Relaxed structures: Rb2MnCl5Br

In Rb2MnCl5Br, every Cl atom was replaced by F or I. Each began in the structure of Rb2MnCl5Br, and the atoms and the lattice relaxed within its symmetry.

Rb2MnCl5Br (I4mm), spin-polarized, relaxed in r2SCAN+rVV10:
{"group": "I4mm", "cell": {"a": 6.988, "c": 9.776}, "sites": [["Br", "2a", 0, 0, 0.5018], ["Cl", "2a", 0, 0, 0.986], ["Cl", "8c", 0.2306, 0.2306, 0.7498], ["Mn", "2a", 0, 0, 0.752], ["Rb", "4b", 0, 0.5, 0.0001]]}

Rb2MnF5Br (I4mm), spin-polarized, unstable to distortion according to a learned potential, relaxed in PBEsol:
{"group": "I4mm", "cell": {"a": 6.553, "c": 8.175}, "sites": [["Br", "2a", 0, 0, 0.4573], ["F", "2a", 0, 0, 0.9759], ["F", "8c", 0.1956, 0.1956, 0.7521], ["Mn", "2a", 0, 0, 0.7542], ["Rb", "4b", 0, 0.5, 0.0218]]}

Rb2MnF5Br (I4mm), spin-polarized, unstable to distortion according to a learned potential, relaxed in r2SCAN+rVV10:
{"group": "I4mm", "cell": {"a": 6.559, "c": 7.721}, "sites": [["Br", "2a", 0, 0, 0.4404], ["F", "2a", 0, 0, 0.9905], ["F", "8c", 0.1954, 0.1954, 0.7543], ["Mn", "2a", 0, 0, 0.7558], ["Rb", "4b", 0, 0.5, 0.0177]]}

Rb2MnI5Br (I4mm), spin-polarized, relaxed in PBEsol:
{"group": "I4mm", "cell": {"a": 7.727, "c": 10.998}, "sites": [["Br", "2a", 0, 0, 0.5227], ["I", "2a", 0, 0, 0.985], ["I", "8c", 0.2444, 0.2444, 0.7477], ["Mn", "2a", 0, 0, 0.7435], ["Rb", "4b", 0, 0.5, 0.4986]]}

Rb2MnI5Br (I4mm), spin-polarized, relaxed in r2SCAN+rVV10:
{"group": "I4mm", "cell": {"a": 7.783, "c": 11.047}, "sites": [["Br", "2a", 0, 0, 0.519], ["I", "2a", 0, 0, 0.9873], ["I", "8c", 0.2469, 0.2469, 0.7482], ["Mn", "2a", 0, 0, 0.7425], ["Rb", "4b", 0, 0.5, 0.4988]]}
